Crystal record: Rb2PoBr6 (I4/m)

The starting structure is a calculated one, made by putting other elements into a structure from the Materials Project or the Crystallography Open Database, with its cell estimated from like compounds, by learned potentials and a fit to DFT's volumes.

HSE06: hybrid DFT (our DFT code), gave the structure
r2SCAN: meta-GGA DFT (our DFT code), relaxed for itself
r2SCAN0+SOC: hybrid DFT (our DFT code), relaxed for itself

Computing times, on virtual CPUs of a shared AMD EPYC server
Method | k-points | One run
HSE06 (our DFT code) | 4×4×4 | 59 s on 6 CPUs
r2SCAN (our DFT code) | 4×4×4 | 48 s on 1 CPU
LAK (VASP) | 4×4×4 | not given
r2SCAN0+SOC (our DFT code) | 2×2×2 | 2.5 min on 4 CPUs
One run is the wall time to compute the 9-atom cell from scratch, at fixed geometry with those k-points, plus any analysis of its bands, orbitals and charges, which differs between methods. Semilocal runs correct the energies, forces and stresses of r2SCAN0+SOC (our DFT code) for a coarse k-mesh, and a single run's time leaves them out.

The formation energy's elemental references include the Br2 molecule. Spin-orbit coupling splits the 6p bands of Po by 2 eV or more, so the gaps, masses and densities of states of a method without it are rough. r2SCAN0 is a global hybrid on r2SCAN. r2SCAN0 typically makes a semiconductor's gap 0.7 eV too wide.

Property | HSE06 | r2SCAN | r2SCAN0+SOC
Band gap (eV) | 3.56 | 2.95 | 3.25
Formation energy (eV/atom) | −1.248 | −1.392 | n/a
Volume per atom (Å³) | 38.54 | 36.84 | 36.58
Harmonic-mean electron mass (m_e) | n/a | 0.596 | n/a

In HSE06 the gap is indirect. Local-orbital LDA in the program CP2K disagrees on the volume per atom, giving 32.87 Å³. The machine-learned potential PET-MAD-S 1.6 has no result, as it shrinks the cell's volume by over 3%, and such a cell with this element isn't given.

At 0 K, HSE06 finds no imaginary vibration at the zone centre.

The crystal is tetragonal (I4/m). Its primitive cell in POSCAR format:
Rb2PoBr6
1.0
-3.8904 3.8904 5.729
3.8904 -3.8904 5.729
3.8904 3.8904 -5.729
Br Rb Po
6 2 1
Direct
0.2415 0.2415 0
0.7585 0.7585 0
0.2949 0.1975 0.4925
0.7051 0.8025 0.5075
0.1975 0.7051 0.9026
0.8025 0.2949 0.0974
0.75 0.25 0.5
0.25 0.75 0.5
0 0 0